Relaxed structures: SnSi3

In SnSi3, every Sn atom was replaced by C or Pb. Each began in the structure of SnSi3, and the atoms and the lattice relaxed within its symmetry.

SnSi3 (P-4m2), relaxed in r2SCAN (our DFT code):
{"group": "P-4m2", "cell": {"a": 4.034, "c": 5.758}, "sites": [["Si", "1b", 0.5, 0.5, 0], ["Si", "2g", 0, 0.5, 0.7745], ["Sn", "1d", 0, 0, 0.5]]}

SnSi3 (P-4m2), relaxed in MS-PBEl (VASP):
{"group": "P-4m2", "cell": {"a": 4.04, "c": 5.785}, "sites": [["Si", "1b", 0.5, 0.5, 0], ["Si", "2g", 0, 0.5, 0.7749], ["Sn", "1d", 0, 0, 0.5]]}

CSi3 (P-4m2), relaxed in r2SCAN (our DFT code):
{"group": "P-4m2", "cell": {"a": 3.429, "c": 5.001}, "sites": [["C", "1d", 0, 0, 0.5], ["Si", "1b", 0.5, 0.5, 0], ["Si", "2g", 0, 0.5, 0.703]]}

CSi3 (P-4m2), relaxed in MS-PBEl (VASP):
{"group": "P-4m2", "cell": {"a": 3.444, "c": 5.012}, "sites": [["C", "1d", 0, 0, 0.5], ["Si", "1b", 0.5, 0.5, 0], ["Si", "2g", 0, 0.5, 0.7035]]}

PbSi3 (P-4m2), relaxed in r2SCAN (our DFT code):
{"group": "P-4m2", "cell": {"a": 4.07, "c": 5.878}, "sites": [["Pb", "1d", 0, 0, 0.5], ["Si", "1b", 0.5, 0.5, 0], ["Si", "2g", 0, 0.5, 0.7821]]}

PbSi3 (P-4m2), relaxed in LDA (GPAW):
{"group": "P-4m2", "cell": {"a": 4.033, "c": 5.802}, "sites": [["Pb", "1d", 0, 0, 0.5], ["Si", "1b", 0.5, 0.5, 0], ["Si", "2g", 0, 0.5, 0.7814]]}

PbSi3 (P-4m2), relaxed in MS-PBEl (VASP):
{"group": "P-4m2", "cell": {"a": 4.076, "c": 5.888}, "sites": [["Pb", "1d", 0, 0, 0.5], ["Si", "1b", 0.5, 0.5, 0], ["Si", "2g", 0, 0.5, 0.7818]]}

PbSi3 (P-4m2), held on the lattice of SnSi3, relaxed in r2SCAN (our DFT code):
{"group": "P-4m2", "cell": {"a": 4.036, "c": 5.754}, "sites": [["Pb", "1d", 0, 0, 0.5], ["Si", "1b", 0.5, 0.5, 0], ["Si", "2g", 0, 0.5, 0.7825]]}

PbSi3 (P-4m2), held on the lattice of SnSi3, relaxed in LDA (GPAW):
{"group": "P-4m2", "cell": {"a": 3.999, "c": 5.688}, "sites": [["Pb", "1d", 0, 0, 0.5], ["Si", "1b", 0.5, 0.5, 0], ["Si", "2g", 0, 0.5, 0.782]]}

PbSi3 (P-4m2), held on the lattice of SnSi3, relaxed in MS-PBEl (VASP):
{"group": "P-4m2", "cell": {"a": 4.041, "c": 5.782}, "sites": [["Pb", "1d", 0, 0, 0.5], ["Si", "1b", 0.5, 0.5, 0], ["Si", "2g", 0, 0.5, 0.7822]]}
